Cd2Al (Immm)

This crystal was built from Ag2Al (Pnma) by replacing Ag by Cd.

The geometry is from r2SCAN (VASP, 520 eV cutoff) under symmetry constraints. Values from PBEsol (VASP) and the machine-learned potential SevenNet-l3i5 follow a separate relaxation.

Computing times, on virtual CPUs of a shared Intel Xeon server
Method | k-points | One run
r2SCAN (VASP) | 4×10×3 | not given
r2SCAN (GPAW) | 4×10×3 | 6.6 min on 8 CPUs
PBEsol (VASP) | 4×10×3 | not given
OFR2 (VASP) | 4×10×3 | not given
SCAN (VASP) | 4×10×3 | not given
SevenNet-l3i5 | n/a | under 1 s on 1 CPU
One run is the wall time to compute the 12-atom cell from scratch, at fixed geometry with those k-points, plus any analysis of its bands, orbitals and charges, which differs between methods.

The cell's proportions changed by 27% as it relaxed. The density of states is a broadened average over interpolated bands, and can be 20% or more from the value at the Fermi level itself.

Formation energy (eV/atom): r2SCAN gives 0.143, PBEsol gives 0.100, SevenNet-l3i5 gives 0.105
Volume per atom (Å³): r2SCAN gives 20.42, PBEsol gives 19.90, SevenNet-l3i5 gives 21.44
Density of states within 0.4 eV of E_F (states/eV per atom): r2SCAN gives 0.34, PBEsol gives 0.36

It has no band gap in r2SCAN.

At 0 K, PBEsol finds no imaginary vibration at the zone centre, though SevenNet-l3i5 finds almost no stiffness against one strain. In r2SCAN it is unstable against its elements.

data_Cd2Al
_symmetry_space_group_name_H-M 'Immm'
_symmetry_Int_Tables_number 71
_cell_length_a 2.916
_cell_length_b 4.33
_cell_length_c 9.703
_cell_angle_alpha 90
_cell_angle_beta 90
_cell_angle_gamma 90
loop_
_atom_site_label
_atom_site_fract_x
_atom_site_fract_y
_atom_site_fract_z
Al1 0 0.5 0
Cd1 0.5 0 0.1632